MgGeH6 (R-3)

MgGeH6 was modelled from ZnGeH6 (R-3; itself made from AlH3 by substitution) by replacing Zn by Mg.

Structure relaxed by PBEsol in the program GPAW. Also run on that structure: the hybrid HSE06 (VASP). Relaxed separately: the machine-learned potential SevenNet-l3i5 and r2SCAN+D3(BJ) (VASP).

Computing times, on virtual CPUs of a shared AMD EPYC server
Method | k-points | One run
PBEsol (GPAW) | 9×9×9 | 1.9 min on 2 CPUs
r2SCAN+D3(BJ) (VASP) | 9×9×9 | not given
rMS-RPBEl (VASP) | 9×9×9 | not given
HSE06 (VASP) | 8×8×8 | not given
MN12-SX (VASP) | 5×5×5 | not given
RPA@r2SCAN (VASP) | n/a | not given
SevenNet-l3i5 | n/a | under 1 s on 1 CPU
One run is the wall time to compute the 8-atom cell from scratch, at fixed geometry with those k-points, plus any analysis of its bands, orbitals and charges, which differs between methods. HSE06 (VASP) takes its exact exchange from every second k-point along each axis. The RPA's time for a cell covers about twenty starts of its program, on the primitive cell and several k-meshes, which count as one run.

The crystal is trigonal (R-3). Its primitive cell in POSCAR format:
MgGeH6
1.0
2.2144 1.2785 4.0959
-2.2144 1.2785 4.0959
0 -2.5569 4.0959
H Mg Ge
6 1 1
Direct
0.4447 0.7239 0.0974
0.7239 0.0974 0.4447
0.9026 0.5553 0.2761
0.2761 0.9026 0.5553
0.5553 0.2761 0.9026
0.0974 0.4447 0.7239
0 0 0
0.5 0.5 0.5

At 0 K, local-orbital WC in the program SIESTA finds no imaginary vibration at the zone centre. In PBEsol it is unstable against its elements. The RPA's numerical error is about 5 meV per atom in a crystal with a clear gap and 15 in one without, or at times three times that, so it doesn't resolve smaller differences. In RPA@r2SCAN (VASP), at the PBEsol geometry and so with some strain energy, this crystal's formation energy from the elements is 0.203 eV/atom.

Property | Method and value
Band gap (eV) | PBEsol gives 0.26, HSE06 gives 1.40, r2SCAN+D3(BJ) gives 1.03
Formation energy (eV/atom) | PBEsol gives 0.165, SevenNet-l3i5 gives 0.160
Volume per atom (Å³) | PBEsol gives 8.70, SevenNet-l3i5 gives 10.54, r2SCAN+D3(BJ) gives 8.84
Bulk modulus (GPa) | SevenNet-l3i5 gives 20
Highest phonon at Γ (cm⁻¹) | SevenNet-l3i5 gives 1681